Relaxed structures: Hf3Zr2N4

The amount of C in Hf3Zr2N4 was varied, by putting it in place of one N atom (next to 5 Hf and 1 Zr) in cells of 27, 18 and 9 atoms. In each cell the atoms and the lattice relaxed.

Hf3Zr2N4 (C2/m), relaxed in r2SCAN:
{"group": "C2/m", "cell": {"a": 10.62, "b": 3.205, "c": 7.938, "beta": 119.14}, "sites": [["Hf", "2a", 0, 0, 0], ["Hf", "4i", 0.2018, 0, 0.8012], ["N", "4i", 0.1041, 0.5, 0.9097], ["N", "4i", 0.1983, 0, 0.2888], ["Zr", "4i", 0.1059, 0.5, 0.3996]]}

Hf3Zr2N4 (C2/m), relaxed in HSE06:
{"group": "C2/m", "cell": {"a": 10.599, "b": 3.203, "c": 7.917, "beta": 119.28}, "sites": [["Hf", "2a", 0, 0, 0], ["Hf", "4i", 0.2025, 0, 0.8013], ["N", "4i", 0.1037, 0.5, 0.9087], ["N", "4i", 0.1988, 0, 0.2903], ["Zr", "4i", 0.1068, 0.5, 0.3985]]}

Hf3Zr2N4 (C2/m), relaxed in HSE12:
{"group": "C2/m", "cell": {"a": 10.586, "b": 3.199, "c": 7.916, "beta": 119.23}, "sites": [["Hf", "2a", 0, 0, 0], ["Hf", "4i", 0.2023, 0, 0.8007], ["N", "4i", 0.1039, 0.5, 0.9094], ["N", "4i", 0.1982, 0, 0.2894], ["Zr", "4i", 0.107, 0.5, 0.3992]]}

C substituting for N (next to 5 Hf and 1 Zr) in Hf3Zr2N4 (C2/m), 8.33% C, relaxed in r2SCAN:
27
Lattice="5.3381 -4.816 0.0022 5.3381 4.816 0.0022 -3.8756 0 6.9211" pbc="T T T"
Hf 5.324 -1.591 0.007
Hf 0.004 0 -0.001
Hf 5.324 1.591 0.007
N 3.878 -3.226 0.632
N 3.878 3.226 0.632
C 3.872 0 0.669
Hf 2.399 -1.603 1.356
Hf 7.739 0 1.371
Hf 2.399 1.603 1.356
N 6.334 -1.601 2.02
N 0.985 0 2.015
N 6.334 1.601 2.02
Zr 4.914 -3.21 2.758
Zr 4.916 0 2.757
Zr 4.914 3.21 2.758
Zr 1.896 -3.208 4.168
Zr 1.882 0 4.171
Zr 1.896 3.208 4.168
N 0.465 -1.612 4.901
N 5.806 0 4.922
N 0.465 1.612 4.901
Hf 4.401 -1.606 5.553
Hf -0.925 0 5.567
Hf 4.401 1.606 5.553
N 2.923 -3.214 6.282
N 2.938 0 6.286
N 2.923 3.214 6.282

C substituting for N (next to 5 Hf and 1 Zr) in Hf3Zr2N4 (C2/m), 8.33% C, relaxed in PBEsol:
27
Lattice="5.309 -4.796 -0.0006 5.309 4.796 -0.0006 -3.8581 0 6.8529" pbc="T T T"
Hf 5.298 -1.589 0.003
Hf 0.005 0 0
Hf 5.298 1.589 0.003
N 3.853 -3.21 0.648
N 3.853 3.21 0.648
C 3.85 0 0.672
Hf 2.381 -1.597 1.329
Hf 7.689 0 1.337
Hf 2.381 1.597 1.329
N 6.299 -1.595 2.021
N 0.983 0 2.02
N 6.299 1.595 2.021
Zr 4.893 -3.194 2.711
Zr 4.895 0 2.717
Zr 4.893 3.194 2.711
Zr 1.872 -3.196 4.14
Zr 1.863 0 4.142
Zr 1.872 3.196 4.14
N 0.459 -1.603 4.827
N 5.77 0 4.845
N 0.459 1.603 4.827
Hf 4.38 -1.6 5.512
Hf -0.923 0 5.514
Hf 4.38 1.6 5.512
N 2.908 -3.2 6.195
N 2.918 0 6.198
N 2.908 3.2 6.195

C substituting for N (next to 5 Hf and 1 Zr) in Hf3Zr2N4 (C2/m), 8.33% C, relaxed in HSE06:
27
Lattice="5.329 -4.8108 -0.0016 5.329 4.8108 -0.0016 -3.874 0 6.9002" pbc="T T T"
Hf 5.316 -1.591 0.003
Hf 0.004 0 0
Hf 5.316 1.591 0.003
N 3.872 -3.223 0.634
N 3.872 3.223 0.634
C 3.866 0 0.672
Hf 2.388 -1.602 1.348
Hf 2.388 1.602 1.348
Hf 7.718 0 1.359
N 6.321 -1.6 2.019
N 0.98 0 2.018
N 6.321 1.6 2.019
Zr 4.915 -3.206 2.739
Zr 4.916 0 2.737
Zr 4.915 3.206 2.739
Zr 1.878 -3.203 4.159
Zr 1.864 0 4.163
Zr 1.878 3.203 4.159
N 0.462 -1.61 4.875
N 5.795 0 4.89
N 0.462 1.61 4.875
Hf 4.397 -1.604 5.531
Hf -0.922 0 5.549
Hf 4.397 1.604 5.531
N 2.912 -3.21 6.251
N 2.928 0 6.255
N 2.912 3.21 6.251

C substituting for N (next to 5 Hf and 1 Zr) in Hf3Zr2N4 (C2/m), 12.5% C, relaxed in r2SCAN:
18
Lattice="-5.3491 1.6076 -0.0016 -0.0002 6.4299 0.001 -1.4648 -1.6085 -6.9191" pbc="T T T"
Hf -1.477 -1.598 -6.914
Hf -1.482 1.596 -6.915
C -2.932 -0.002 -6.252
N -2.929 3.213 -6.285
Hf -4.411 1.606 -5.569
Hf -4.415 4.822 -5.572
N -5.827 3.22 -4.897
N -5.817 6.423 -4.898
Zr -1.882 -0.004 -4.172
Zr -1.895 3.218 -4.165
Zr -4.914 3.219 -2.752
Zr -4.919 6.426 -2.743
N -0.996 -0.005 -2.016
N -1.001 3.221 -2.025
Hf -2.391 1.608 -1.355
Hf -2.397 4.822 -1.37
N -3.879 3.22 -0.647
N -3.878 6.426 -0.648

C substituting for N (next to 5 Hf and 1 Zr) in Hf3Zr2N4 (C2/m), 12.5% C, relaxed in PBEsol:
18
Lattice="-5.3207 1.6009 0.0023 -0.0003 6.4026 0.0006 -1.4519 -1.6012 -6.8482" pbc="T T T"
Hf -1.459 -1.594 -6.844
Hf -1.466 1.593 -6.845
C -2.913 -0.001 -6.176
N -2.911 3.201 -6.199
Hf -4.388 1.6 -5.518
Hf -4.389 4.801 -5.521
N -5.788 3.204 -4.821
N -5.782 6.399 -4.822
Zr -1.861 -0.003 -4.138
Zr -1.872 3.204 -4.138
Zr -4.901 3.205 -2.704
Zr -4.9 6.4 -2.701
N -0.991 -0.005 -2.015
N -0.997 3.206 -2.026
Hf -2.379 1.602 -1.337
Hf -2.38 4.801 -1.339
N -3.856 3.206 -0.656
N -3.856 6.4 -0.657

C substituting for N (next to 5 Hf and 1 Zr) in Hf3Zr2N4 (C2/m), 12.5% C, relaxed in HSE06:
18
Lattice="-5.3428 1.6065 0.002 -0.0005 6.4244 0.0008 -1.4583 -1.6069 -6.8903" pbc="T T T"
Hf -1.469 -1.597 -6.885
Hf -1.475 1.596 -6.887
N -2.919 3.211 -6.251
C -2.923 -0.002 -6.216
Hf -4.409 1.606 -5.545
Hf -4.412 4.817 -5.548
N -5.818 3.217 -4.862
N -5.808 6.418 -4.863
Zr -1.869 -0.004 -4.161
Zr -1.88 3.215 -4.155
Zr -4.917 3.217 -2.728
Zr -4.922 6.421 -2.721
N -0.991 -0.005 -2.019
N -0.998 3.218 -2.028
Hf -2.386 4.819 -1.36
Hf -2.382 1.606 -1.349
N -3.875 3.218 -0.651
N -3.876 6.421 -0.649

C substituting for N (next to 5 Hf and 1 Zr) in Hf3Zr2N4 (C2/m), 25% C, relaxed in r2SCAN:
9
Lattice="0 -3.2367 0 -5.3829 1.6184 0.0041 -1.4662 1.6184 -6.8907" pbc="T T T"
Hf -1.491 1.618 -6.883
C -2.943 0 -6.219
Hf -4.436 1.618 -5.563
N -5.852 0 -4.849
Zr -1.884 0 -4.169
Zr -4.952 0 -2.71
N -1.008 0 -2.031
Hf -2.399 -1.618 -1.349
N -3.898 0 -0.663

C substituting for N (next to 5 Hf and 1 Zr) in Hf3Zr2N4 (C2/m), 25% C, relaxed in PBEsol:
9
Lattice="0 -3.2202 0 -5.3467 1.6101 0.005 -1.4552 1.6101 -6.8362" pbc="T T T"
Hf -1.473 1.61 -6.83
C -2.923 0 -6.161
Hf -4.405 1.61 -5.52
N -5.812 0 -4.796
Zr -1.863 0 -4.142
Zr -4.931 0 -2.681
N -1 0 -2.027
Hf -2.385 -1.61 -1.335
N -3.871 0 -0.669

C substituting for N (next to 5 Hf and 1 Zr) in Hf3Zr2N4 (C2/m), 25% C, relaxed in HSE06:
9
Lattice="0 -3.2378 0 -5.3769 1.6189 0.012 -1.4544 1.6189 -6.8563" pbc="T T T"
Hf -1.478 1.619 -6.849
C -2.927 0 -6.177
Hf -4.422 1.619 -5.53
N -5.834 0 -4.808
Zr -1.859 0 -4.157
Zr -4.961 0 -2.678
N -1.008 0 -2.03
Hf -2.394 -1.619 -1.342
N -3.896 0 -0.662

C substituting for N (next to 5 Hf and 1 Zr) in Hf3Zr2N4 (C2/m), 25% C, relaxed in HSE12:
9
Lattice="0 -3.2355 0 -5.374 1.6178 0.0122 -1.4534 1.6178 -6.8488" pbc="T T T"
Hf -1.478 1.618 -6.842
C -2.925 0 -6.17
Hf -4.421 1.618 -5.523
N -5.831 0 -4.803
Zr -1.858 0 -4.152
Zr -4.958 0 -2.674
N -1.007 0 -2.028
Hf -2.391 -1.618 -1.342
N -3.895 0 -0.661
